Relaxed structures: AgCuGa2Se4

In AgCuGa2Se4, one Ag atom in 4 was replaced by Zn or Cd. All runs used one cell of 32 atoms, in which the atoms and the lattice relaxed.

AgCuGa2Se4 (I-4), relaxed in PBE (GPAW):
{"group": "I-4", "cell": {"a": 5.852, "c": 11.354}, "sites": [["Ag", "2a", 0, 0, 0], ["Cu", "2d", 0, 0.5, 0.75], ["Ga", "2b", 0, 0, 0.5], ["Ga", "2c", 0, 0.5, 0.25], ["Se", "8g", 0.2358, 0.7603, 0.6314]]}

Zn substituting for Ag in AgCuGa2Se4 (I-4), 1 in 4, relaxed in PBE (GPAW):
{"group": "I-4", "cell": {"a": 8.246, "c": 22.939}, "sites": [["Ag", "2b", 0, 0, 0.5], ["Ag", "2c", 0, 0.5, 0.25], ["Ag", "2d", 0, 0.5, 0.75], ["Cu", "8g", 0.2454, 0.2482, 0.8763], ["Ga", "4e", 0, 0, 0.2522], ["Ga", "4f", 0, 0.5, 0.0031], ["Ga", "8g", 0.2458, 0.2519, 0.1262], ["Se", "8g", 0.0007, 0.2535, 0.9378], ["Se", "8g", 0.0034, 0.7589, 0.6827], ["Se", "8g", 0.0043, 0.2606, 0.4335], ["Se", "8g", 0.0059, 0.7637, 0.1854], ["Zn", "2a", 0, 0, 0]]}

Cd substituting for Ag in AgCuGa2Se4 (I-4), 1 in 4, relaxed in PBE (GPAW):
{"group": "I-4", "cell": {"a": 8.301, "c": 22.947}, "sites": [["Ag", "2b", 0, 0, 0.5], ["Ag", "2c", 0, 0.5, 0.25], ["Ag", "2d", 0, 0.5, 0.75], ["Cd", "2a", 0, 0, 0], ["Cu", "8g", 0.2488, 0.2507, 0.3747], ["Ga", "4e", 0, 0, 0.2505], ["Ga", "4f", 0, 0.5, 0.0027], ["Ga", "8g", 0.2457, 0.7488, 0.373], ["Se", "8g", 0.0022, 0.2659, 0.9337], ["Se", "8g", 0.0038, 0.7616, 0.6843], ["Se", "8g", 0.0039, 0.2607, 0.434], ["Se", "8g", 0.0047, 0.7627, 0.1849]]}
